Crystal record: LuFeSn3Ge (Cmmm)

The starting structure is that of LuNiSn4 (Cmmm), with Ni replaced by Fe, and the Sn on one of its sites replaced by Ge.

VASP relaxed the atoms and the lattice in PBE, with PBE PAW potentials (Fe_pv, Ge_d, Sn_d, Lu_3), a 520 eV cutoff, Gaussian smearing of 0.1 eV and 5×5×2 k-points along the computed cell's own vectors. The spins are collinear and spin–orbit coupling is left out, so no moment has an orbital part. An atom's moment is the part within a sphere round it, so the atoms' moments needn't add up to the cell's. In a test, such moments on V to Ni lay typically 0.2 to 0.4 μB from measured ordered moments. In a test, a search of spin orders like the one below ended with antiparallel spins for three in four known antiferromagnets, and with parallel ones for seven in eight ferromagnets.

Computing times, on virtual CPUs of a shared server
Method | k-points | Work | Runs | Total CPU time
PBE (VASP) | 5×5×2 | 1 cell of 24 atoms, relaxed | 10 | 19 h
A total includes any relaxation, mostly from another method's geometry, and further runs for band edges, spin states, other properties or references, whose cells and meshes can differ.

A machine-learned potential finds that the relaxed structure, once disturbed, distorts and gains about 23 meV per atom or more. The PBE formation energy is against the pure elements, each relaxed by the same method, and has no fitted corrections. In a test on known compounds, such values lay typically 0.05 eV per atom from measured enthalpies, and over 0.18 in one case of ten. It doesn't show whether the crystal is stable against other compounds.

Net spin moment of the 24-atom cell: PBE gives 0.00 μB
Formation energy: PBE gives −0.153 eV/atom
Volume: PBE gives 22.16 Å³ per atom

In PBE the state given has antiparallel spins that cancel, and no gap or one of under 0.1 eV. Its spins started with sizes of 3 μB on Fe. The cell was doubled to hold this order. The crystal was first relaxed from a start with parallel spins, and two other patterns of signs were then tried at that geometry. The lower lay 38 meV per atom of Fe below the first state, so it was relaxed in its turn and is the one given. The first had parallel spins, with a net moment of 4.72 μB for this cell. An order that wasn't tried may lie lower. The relaxation kept the symmetry of the atoms and their starting spins. Any distortions of under 0.02 Å were then averaged out.

The crystal is orthorhombic (Cmmm). Its 24-atom cell in JSON:
{"lattice_angstrom": [[-4.2834, 0.0, -4.392], [-4.2834, 0.0, 4.392], [-2.1417, 14.1356, 0.0]], "species": ["Fe", "Fe", "Fe", "Fe", "Ge", "Ge", "Ge", "Ge", "Sn", "Sn", "Sn", "Sn", "Sn", "Sn", "Sn", "Sn", "Sn", "Sn", "Sn", "Sn", "Lu", "Lu", "Lu", "Lu"], "fractional": [[0.7232, 0.2232, 0.1071], [0.2768, 0.7768, 0.8929], [0.2232, 0.7232, 0.1071], [0.7768, 0.2768, 0.8929], [0.4456, 0.9456, 0.2175], [0.5544, 0.0544, 0.7825], [0.9456, 0.4456, 0.2175], [0.0544, 0.5544, 0.7825], [0.5, 0.0, 0.0], [0.0, 0.0, 0.0], [0.6433, 0.1433, 0.427], [0.3567, 0.8567, 0.573], [0.9448, 0.9448, 0.2207], [0.5552, 0.5552, 0.7793], [0.0, 0.5, 0.0], [0.5, 0.5, 0.0], [0.1433, 0.6433, 0.427], [0.8567, 0.3567, 0.573], [0.4448, 0.4448, 0.2207], [0.0552, 0.0552, 0.7793], [0.8463, 0.8463, 0.6148], [0.6537, 0.6537, 0.3852], [0.3463, 0.3463, 0.6148], [0.1537, 0.1537, 0.3852]]}

Spin moments in μB, in the same order of atoms:
PBE: 1.83 1.83 −1.83 −1.83 0.00 0.00 0.00 0.00 0.00 0.00 0.00 0.00 0.00 0.00 0.00 0.00 0.00 0.00 0.00 0.00 0.00 0.00 0.00 0.00